Relaxed structures: TiWO3

Films of TiWO3 were cut with (001) or (100) faces. Each has the bulk's composition, and bare surfaces. Indices refer to the conventional cell of the ordered crystal (C2/m). The in-plane lattice was held at the bulk's, and all atoms relaxed.

TiWO3 (C2/m), relaxed in r2SCAN+D3(BJ):
{"group": "C2/m", "cell": {"a": 11.357, "b": 2.797, "c": 7.029, "beta": 110.22}, "sites": [["O", "4i", 0.0136, 0.5, 0.8016], ["O", "4i", 0.1295, 0, 0.5454], ["O", "4i", 0.2098, 0, 0.1439], ["Ti", "4i", 0.1373, 0, 0.836], ["W", "4i", 0.1716, 0.5, 0.3581]]}

The (001) surface of TiWO3 (C2/m), 13.3 Å film, relaxed in r2SCAN:
20
Lattice="2.7933 0 0 -1.3967 5.7638 0 0 0 24.2942" pbc="T T F"
O 1.397 3.62 6.581
O 1.397 0.727 6.829
Ti 0 2.101 6.88
W 0 4.706 7.868
O 0 2.696 8.667
O 1.397 5.705 9.111
W 1.397 3.718 9.852
O 1.397 1.961 10.843
Ti 0 0.618 11.024
O 0 4.715 11.216
O 0 0.554 13.078
Ti 0 4.651 13.27
O 1.397 3.308 13.451
W 1.397 1.551 14.442
O 0 5.328 15.183
O 0 2.573 15.627
W 0 0.563 16.426
Ti 0 3.168 17.415
O 1.397 4.542 17.466
O 1.397 1.649 17.713

The (001) surface of TiWO3 (C2/m), 13.3 Å film, relaxed in PBEsol:
20
Lattice="2.8133 0 0 -1.4067 5.5569 0 0 0 24.2942" pbc="T T F"
O 1.407 3.424 6.534
O 1.407 0.593 6.694
Ti 0 1.926 6.786
W 0 4.459 7.837
O 0 2.46 8.6
O 1.407 5.405 9.065
W 1.407 3.431 9.789
O 1.407 1.744 10.836
Ti 0 0.428 11.123
O 0 4.369 11.123
O 0 0.711 13.171
Ti 0 4.652 13.171
O 1.407 3.336 13.458
W 1.407 1.649 14.505
O 0 5.232 15.229
O 0 2.62 15.695
W 0 0.62 16.457
Ti 0 3.154 17.509
O 1.407 4.486 17.601
O 1.407 1.656 17.761

The (001) surface of TiWO3 (C2/m), 13.3 Å film, relaxed in r2SCAN+D3(BJ):
20
Lattice="2.7868 0 0 -1.3934 5.7311 0 0 0 24.2942" pbc="T T F"
O 1.393 3.602 6.584
O 1.393 0.718 6.818
Ti 0 2.088 6.883
W 0 4.683 7.872
O 0 2.674 8.672
O 1.393 5.682 9.114
W 1.393 3.696 9.856
O 1.393 1.954 10.857
Ti 0 0.614 11.031
O 0 4.687 11.217
O 0 0.553 13.078
Ti 0 4.625 13.264
O 1.393 3.285 13.437
W 1.393 1.543 14.438
O 0 5.288 15.18
O 0 2.565 15.622
W 0 0.556 16.422
Ti 0 3.151 17.411
O 1.393 4.521 17.476
O 1.393 1.637 17.71

The (100) surface of TiWO3 (C2/m), 10.4 Å film, relaxed in r2SCAN+D3(BJ):
20
Lattice="2.7868 0 0 0 6.9894 0 0 0 22.9547" pbc="T T F"
O 1.393 5.699 6.428
O 0 3.297 7.393
Ti 0 5.367 7.496
W 1.393 1.862 7.972
O 0 0.217 8.394
O 1.393 4.906 9.163
W 0 3.283 9.595
O 1.393 1.756 10.031
Ti 1.393 6.743 10.034
O 0 6.522 11.402
O 0 3.568 11.553
O 1.393 1.344 12.924
Ti 1.393 3.347 12.92
W 0 6.807 13.36
O 1.393 5.183 13.792
O 0 2.884 14.561
W 1.393 1.238 14.983
Ti 0 4.723 15.459
O 0 6.793 15.561
O 1.393 4.391 16.527
